Relaxed structures: Ta3W2Mo

One point defect at a time was put into Ta3W2Mo: Ta vacancy (next to 5 Ta and 3 W); W vacancy (8-fold site). The perfect cell has 36 atoms. Its lattice was held, and the atoms relaxed.

Ta3W2Mo (Pm), relaxed in r2SCAN+D3(BJ):
{"group": "Pm", "cell": {"a": 2.821, "b": 4.516, "c": 7.798, "beta": 90.29}, "sites": [["Mo", "1a", 0.6618, 0, 0.6664], ["Ta", "1a", 0.0045, 0, 0.9966], ["Ta", "1b", 0.6546, 0.5, 0.1665], ["Ta", "1b", 0.9992, 0.5, 0.5035], ["W", "1a", 0.3368, 0, 0.3365], ["W", "1b", 0.343, 0.5, 0.8305]]}

A neutral Ta vacancy (next to 5 Ta and 3 W) in Ta3W2Mo (Pm), 36-atom cell, relaxed in r2SCAN:
35
Lattice="0 9.0697 0 -2.8114 4.5349 7.8235 8.4968 4.5349 0.0221" pbc="T T T"
Ta 5.695 4.646 0.06
Ta 5.695 8.958 0.06
Ta 0.873 2.267 1.296
Ta 0.979 6.802 1.32
Ta 3.884 6.802 1.317
Ta 3.824 11.337 1.29
Ta 6.647 11.337 1.326
W 1.872 4.534 2.628
W 1.872 9.071 2.628
W 7.53 9.056 2.642
W 7.53 13.618 2.642
W 4.706 9.094 2.664
W 4.706 13.58 2.664
Ta 5.724 6.802 3.838
Ta 2.869 6.802 3.946
Ta 0.02 11.337 3.947
Ta 2.83 11.337 3.924
Ta 0.016 6.802 3.956
Ta 5.678 11.337 3.959
Mo -1.867 4.529 5.206
Mo -1.867 9.076 5.206
Mo 0.981 9.056 5.228
Mo 3.811 9.068 5.238
Mo 0.981 13.618 5.228
Mo 3.811 13.606 5.238
W -0.962 6.802 6.517
W 1.889 6.802 6.52
W -0.967 11.337 6.488
W 1.865 11.337 6.472
W 4.674 11.337 6.532
W 4.691 15.872 6.518
Ta 0.015 9.067 7.814
Ta 5.679 9.053 7.808
Ta 0.015 13.607 7.814
Ta 5.679 13.621 7.808

A neutral Ta vacancy (next to 5 Ta and 3 W) in Ta3W2Mo (Pm), 36-atom cell, relaxed in PBEsol:
35
Lattice="0 9.0208 0 -2.794 4.5104 7.7989 8.4186 4.5104 0.0128" pbc="T T T"
Ta 5.644 4.62 0.051
Ta 5.644 8.911 0.051
Ta 0.856 2.255 1.292
Ta 0.961 6.766 1.313
Ta 3.838 6.766 1.309
Ta 3.779 11.276 1.282
Ta 6.575 11.276 1.313
W 1.855 4.509 2.617
W 1.855 9.022 2.617
W 4.662 9.042 2.647
W 7.461 9.007 2.624
W 4.662 13.51 2.647
W 7.461 13.545 2.624
Ta 5.666 6.766 3.825
Ta 0.012 6.766 3.94
Ta 2.836 6.766 3.929
Ta 0.016 11.276 3.932
Ta 2.802 11.276 3.909
Ta 5.624 11.276 3.937
Mo -1.859 4.503 5.191
Mo -1.859 9.028 5.191
Mo 0.962 9.009 5.208
Mo 3.767 9.02 5.214
Mo 0.962 13.543 5.208
Mo 3.767 13.532 5.214
W -0.956 6.766 6.493
W 1.869 6.766 6.495
W -0.96 11.276 6.469
W 1.847 11.276 6.451
W 4.636 11.276 6.502
W 4.644 15.786 6.491
Ta 0.009 9.019 7.786
Ta 5.62 9.008 7.776
Ta 0.009 13.533 7.786
Ta 5.62 13.544 7.776

A neutral Ta vacancy (next to 5 Ta and 3 W) in Ta3W2Mo (Pm), 36-atom cell, relaxed in r2SCAN+D3(BJ):
35
Lattice="0 9.031 0 -2.8008 4.5155 7.7911 8.4627 4.5155 0.0213" pbc="T T T"
Ta 5.675 4.629 0.061
Ta 5.675 8.918 0.061
Ta 0.865 2.258 1.291
Ta 0.972 6.773 1.315
Ta 3.866 6.773 1.311
Ta 3.806 11.289 1.284
Ta 6.617 11.289 1.32
W 1.865 4.514 2.617
W 1.865 9.032 2.617
W 7.499 9.015 2.628
W 7.499 13.563 2.628
W 4.688 9.055 2.652
W 4.688 13.523 2.652
Ta 5.703 6.773 3.82
Ta 0.016 6.773 3.939
Ta 2.858 6.773 3.929
Ta 0.02 11.289 3.93
Ta 2.819 11.289 3.907
Ta 5.657 11.289 3.942
Mo -1.862 4.51 5.185
Mo -1.862 9.037 5.185
Mo 0.976 9.017 5.206
Mo 3.795 9.029 5.215
Mo 3.795 13.548 5.215
Mo 0.976 13.56 5.206
W 1.858 11.289 6.446
W -0.957 6.773 6.49
W 1.883 6.773 6.493
W -0.963 11.289 6.462
W 4.656 11.289 6.508
W 4.672 15.804 6.491
Ta 0.016 9.028 7.782
Ta 5.656 9.016 7.776
Ta 0.016 13.549 7.782
Ta 5.656 13.562 7.776

A neutral W vacancy (8-fold site) in Ta3W2Mo (Pm), 36-atom cell, relaxed in r2SCAN:
35
Lattice="0 9.0697 0 -2.8114 4.5349 7.8235 8.4968 4.5349 0.0221" pbc="T T T"
Ta 8.446 9.07 0.076
Ta 1.015 2.248 1.292
Ta 1.015 6.822 1.292
Ta 3.832 6.804 1.32
Ta 6.677 6.871 1.347
Ta 3.832 11.335 1.32
Ta 6.677 11.268 1.347
W 1.88 4.535 2.63
W -0.945 9.07 2.635
W 4.74 13.605 2.632
W 1.868 9.07 2.663
W 4.729 9.07 2.654
Ta -0.013 6.718 3.901
Ta 2.836 6.8 3.946
Ta 2.836 11.339 3.946
Ta -0.013 11.422 3.901
Ta 5.662 6.803 3.972
Ta 5.662 11.337 3.972
Mo -1.852 4.535 5.201
Mo -1.834 9.07 5.204
Mo 0.97 9.07 5.22
Mo 3.803 9.07 5.229
Mo 0.976 13.605 5.226
Mo 3.814 13.605 5.224
W -0.956 6.802 6.484
W 1.872 6.813 6.504
W -0.956 11.337 6.484
W 1.872 11.326 6.504
W 4.713 11.345 6.529
W 4.713 15.864 6.529
Ta -0.004 9.07 7.803
Ta 2.839 9.07 7.816
Ta 5.65 9.07 7.829
Ta 0 13.605 7.803
Ta 2.808 13.605 7.781

A neutral W vacancy (8-fold site) in Ta3W2Mo (Pm), 36-atom cell, relaxed in PBEsol:
35
Lattice="0 9.0208 0 -2.794 4.5104 7.7989 8.4186 4.5104 0.0128" pbc="T T T"
Ta 8.38 9.021 0.056
Ta 0.991 2.239 1.293
Ta 0.991 6.782 1.293
Ta 3.785 6.768 1.311
Ta 6.602 6.828 1.335
Ta 6.602 11.214 1.335
Ta 3.785 11.274 1.311
W 1.863 4.51 2.618
W -0.94 9.021 2.627
W 4.686 9.021 2.637
W 4.692 13.531 2.617
W 1.85 9.021 2.651
Ta -0.015 6.685 3.89
Ta 2.808 6.763 3.929
Ta 5.609 6.767 3.949
Ta 2.808 11.279 3.929
Ta 5.609 11.275 3.949
Ta -0.015 11.356 3.89
Mo -1.849 4.51 5.186
Mo -1.828 9.021 5.186
Mo 0.952 9.021 5.198
Mo 3.762 9.021 5.206
Mo 0.958 13.531 5.208
Mo 3.77 13.531 5.203
W -0.949 6.765 6.464
W 1.855 6.775 6.479
W -0.949 11.277 6.464
W 1.855 11.266 6.479
W 4.668 11.286 6.5
W 4.668 15.776 6.5
Ta -0.007 9.021 7.773
Ta 2.808 9.021 7.783
Ta 5.594 9.021 7.796
Ta -0.004 13.531 7.774
Ta 2.781 13.531 7.756

A neutral W vacancy (8-fold site) in Ta3W2Mo (Pm), 36-atom cell, relaxed in r2SCAN+D3(BJ):
35
Lattice="0 9.031 0 -2.8008 4.5155 7.7911 8.4627 4.5155 0.0213" pbc="T T T"
Ta 8.413 9.031 0.079
Ta 1.007 2.239 1.288
Ta 1.007 6.792 1.288
Ta 3.814 6.775 1.314
Ta 6.647 6.845 1.343
Ta 6.647 11.217 1.343
Ta 3.814 11.287 1.314
W 1.869 4.516 2.618
W -0.941 9.031 2.624
W 4.715 9.031 2.642
W 4.721 13.547 2.619
W 1.86 9.031 2.652
Ta -0.013 6.687 3.882
Ta 2.826 6.771 3.929
Ta 2.826 11.291 3.929
Ta -0.013 11.375 3.882
Ta 5.641 6.774 3.954
Ta 5.641 11.288 3.954
Mo -1.845 4.516 5.176
Mo -1.829 9.031 5.182
Mo 0.964 9.031 5.197
Mo 3.787 9.031 5.206
Mo 0.97 13.547 5.203
Mo 3.798 13.547 5.202
W -0.952 6.773 6.457
W 1.866 6.785 6.476
W -0.952 11.289 6.457
W 1.866 11.278 6.476
W 4.695 11.297 6.502
W 4.695 15.796 6.502
Ta 2.798 13.547 7.749
Ta -0.003 9.031 7.77
Ta 2.829 9.031 7.783
Ta 5.628 9.031 7.797
Ta 0.001 13.547 7.771
